Relaxed structures: Ni8Si

In Ni8Si, one Ni atom in 24 (next to 11 Ni and 1 Si) was replaced by Fe or Zn. All runs used one cell of 27 atoms, in which the atoms and the lattice relaxed.

Ni8Si (I4/mmm), spin-polarized, relaxed in PBEsol:
{"group": "I4/mmm", "cell": {"a": 7.315, "c": 3.48}, "sites": [["Ni", "8h", 0.165, 0.165, 0.5], ["Ni", "8i", 0, 0.332, 0], ["Si", "2a", 0, 0, 0]]}

Fe substituting for Ni (next to 11 Ni and 1 Si) in Ni8Si (I4/mmm), 1 in 24, spin-polarized, relaxed in PBEsol:
{"group": "Imm2", "cell": {"a": 7.334, "b": 10.414, "c": 7.343}, "sites": [["Fe", "2a", 0, 0, 0.6598], ["Ni", "2a", 0, 0, 0.3327], ["Ni", "4c", 0.1648, 0.5, 0.8355], ["Ni", "4c", 0.1654, 0.5, 0.1647], ["Ni", "4c", 0.1671, 0.5, 0.5018], ["Ni", "4d", 0, 0.3325, 0.6694], ["Ni", "4d", 0, 0.3342, 0.3327], ["Ni", "8e", 0.1644, 0.1634, 0.8342], ["Ni", "8e", 0.1653, 0.1676, 0.1649], ["Ni", "8e", 0.1677, 0.1673, 0.4992], ["Si", "2a", 0, 0, 0.0064], ["Si", "4d", 0, 0.3328, 0.9998]]}

Fe substituting for Ni (next to 11 Ni and 1 Si) in Ni8Si (I4/mmm), 1 in 24, spin-polarized, relaxed in r2SCAN (doubtful):
{"group": "Imm2", "cell": {"a": 7.361, "b": 10.463, "c": 7.369}, "sites": [["Fe", "2a", 0, 0, 0.3408], ["Ni", "2a", 0, 0, 0.6687], ["Ni", "4c", 0.1642, 0.5, 0.1643], ["Ni", "4c", 0.1646, 0.5, 0.8361], ["Ni", "4c", 0.1672, 0.5, 0.4984], ["Ni", "4d", 0, 0.3323, 0.3305], ["Ni", "4d", 0, 0.3345, 0.6672], ["Ni", "8e", 0.1639, 0.1635, 0.1649], ["Ni", "8e", 0.1649, 0.1679, 0.8356], ["Ni", "8e", 0.1681, 0.1674, 0.5011], ["Si", "2a", 0, 0, 0.9918], ["Si", "4d", 0, 0.3328, 0.9998]]}

Zn substituting for Ni (next to 11 Ni and 1 Si) in Ni8Si (I4/mmm), 1 in 24, spin-polarized, relaxed in PBEsol:
{"group": "Imm2", "cell": {"a": 7.344, "b": 10.404, "c": 7.368}, "sites": [["Ni", "2a", 0, 0, 0.6714], ["Ni", "4c", 0.1629, 0.5, 0.8361], ["Ni", "4c", 0.165, 0.5, 0.1653], ["Ni", "4c", 0.1671, 0.5, 0.4984], ["Ni", "4d", 0, 0.3317, 0.3308], ["Ni", "4d", 0, 0.3345, 0.667], ["Ni", "8e", 0.1644, 0.1638, 0.1639], ["Ni", "8e", 0.1655, 0.1684, 0.8341], ["Ni", "8e", 0.1695, 0.1684, 0.5024], ["Si", "2a", 0, 0, 0.988], ["Si", "4d", 0, 0.3328, 0.0006], ["Zn", "2a", 0, 0, 0.3427]]}

Zn substituting for Ni (next to 11 Ni and 1 Si) in Ni8Si (I4/mmm), 1 in 24, spin-polarized, relaxed in r2SCAN (doubtful):
{"group": "Imm2", "cell": {"a": 7.362, "b": 10.467, "c": 7.385}, "sites": [["Ni", "2a", 0, 0, 0.3284], ["Ni", "4c", 0.1622, 0.5, 0.1631], ["Ni", "4c", 0.1645, 0.5, 0.8355], ["Ni", "4c", 0.1673, 0.5, 0.5013], ["Ni", "4d", 0, 0.3317, 0.6695], ["Ni", "4d", 0, 0.3347, 0.3329], ["Ni", "8e", 0.1638, 0.164, 0.8366], ["Ni", "8e", 0.1647, 0.1683, 0.1654], ["Ni", "8e", 0.1697, 0.1686, 0.4976], ["Si", "2a", 0, 0, 0.0118], ["Si", "4d", 0, 0.3325, 0.9998], ["Zn", "2a", 0, 0, 0.6573]]}
